Relaxed structures: PbMoO4

In PbMoO4, every Pb atom was replaced by Ca, Sr or Ba. Each began in the structure of PbMoO4, and the atoms and the lattice relaxed within its symmetry.

PbMoO4 (I41/a), relaxed in r2SCAN+SOC:
{"group": "I4_1/a", "origin": 2, "cell": {"a": 5.453, "c": 12.054}, "sites": [["Mo", "4b", 0, 0.25, 0.625], ["O", "16f", 0.139, 0.4833, 0.7064], ["Pb", "4a", 0, 0.25, 0.125]]}

CaMoO4 (I41/a), relaxed in r2SCAN+SOC:
{"group": "I4_1/a", "origin": 2, "cell": {"a": 5.226, "c": 11.382}, "sites": [["Ca", "4b", 0, 0.25, 0.625], ["Mo", "4a", 0, 0.25, 0.125], ["O", "16f", 0.1505, 0.4925, 0.2098]]}

SrMoO4 (I41/a), relaxed in r2SCAN+SOC:
{"group": "I4_1/a", "origin": 2, "cell": {"a": 5.411, "c": 11.984}, "sites": [["Mo", "4b", 0, 0.25, 0.625], ["O", "16f", 0.1379, 0.4863, 0.7065], ["Sr", "4a", 0, 0.25, 0.125]]}

BaMoO4 (I41/a), relaxed in r2SCAN+SOC:
{"group": "I4_1/a", "origin": 2, "cell": {"a": 5.616, "c": 12.754}, "sites": [["Ba", "4a", 0, 0.25, 0.125], ["Mo", "4b", 0, 0.25, 0.625], ["O", "16f", 0.1208, 0.4823, 0.7025]]}

BaMoO4 (I41/a), held on the lattice of PbMoO4, relaxed in r2SCAN:
{"group": "I4_1/a", "origin": 2, "cell": {"a": 5.455, "c": 12.067}, "sites": [["Ba", "4b", 0, 0.25, 0.625], ["Mo", "4a", 0, 0.25, 0.125], ["O", "16f", 0.1395, 0.4777, 0.2072]]}

BaMoO4 (I41/a), held on the lattice of PbMoO4, relaxed in PBEsol:
{"group": "I4_1/a", "origin": 2, "cell": {"a": 5.428, "c": 11.986}, "sites": [["Ba", "4a", 0, 0.25, 0.125], ["Mo", "4b", 0, 0.25, 0.625], ["O", "16f", 0.1418, 0.4784, 0.7078]]}

BaMoO4 (I41/a), held on the lattice of PbMoO4, relaxed in r2SCAN+SOC:
{"group": "I4_1/a", "origin": 2, "cell": {"a": 5.453, "c": 12.054}, "sites": [["Ba", "4a", 0, 0.25, 0.125], ["Mo", "4b", 0, 0.25, 0.625], ["O", "16f", 0.1399, 0.4776, 0.7073]]}
